Relaxed structures: Ti2NbC2N

A uniaxial stress strained Ti2NbC2N along [100]. Positive strain is tensile. The atoms and the rest of the lattice relaxed, so that the only stress is the imposed one.

Ti2NbC2N (I4mm), -1.5% uniaxial strain along [100], relaxed in PBEsol (VASP):
{"group": "Imm2", "cell": {"a": 3.016, "b": 3.076, "c": 12.991}, "sites": [["C", "2b", 0, 0.5, 0.1642], ["C", "2b", 0, 0.5, 0.8341], ["N", "2b", 0, 0.5, 0.5024], ["Nb", "2b", 0, 0.5, 0.3315], ["Ti", "2b", 0, 0.5, 0.0035], ["Ti", "2b", 0, 0.5, 0.6643]]}

Ti2NbC2N (I4mm), -3% uniaxial strain along [100], relaxed in PBEsol (VASP):
{"group": "Imm2", "cell": {"a": 2.97, "b": 3.092, "c": 13.02}, "sites": [["C", "2b", 0, 0.5, 0.1641], ["C", "2b", 0, 0.5, 0.8343], ["N", "2b", 0, 0.5, 0.5023], ["Nb", "2b", 0, 0.5, 0.3312], ["Ti", "2b", 0, 0.5, 0.0037], ["Ti", "2b", 0, 0.5, 0.6644]]}

Ti2NbC2N (I4mm), -4.5% uniaxial strain along [100], relaxed in PBEsol (VASP):
{"group": "Imm2", "cell": {"a": 2.924, "b": 3.109, "c": 13.046}, "sites": [["C", "2a", 0, 0, 0.164], ["C", "2a", 0, 0, 0.8345], ["N", "2a", 0, 0, 0.5022], ["Nb", "2a", 0, 0, 0.3309], ["Ti", "2a", 0, 0, 0.0038], ["Ti", "2a", 0, 0, 0.6645]]}

Ti2NbC2N (I4mm), -4.5% uniaxial strain along [100], other dimensions held, relaxed in PBEsol (VASP):
{"group": "Imm2", "cell": {"a": 2.924, "b": 3.062, "c": 12.96}, "sites": [["C", "2a", 0, 0, 0.1639], ["C", "2a", 0, 0, 0.8346], ["N", "2a", 0, 0, 0.5022], ["Nb", "2a", 0, 0, 0.331], ["Ti", "2a", 0, 0, 0.0036], ["Ti", "2a", 0, 0, 0.6646]]}
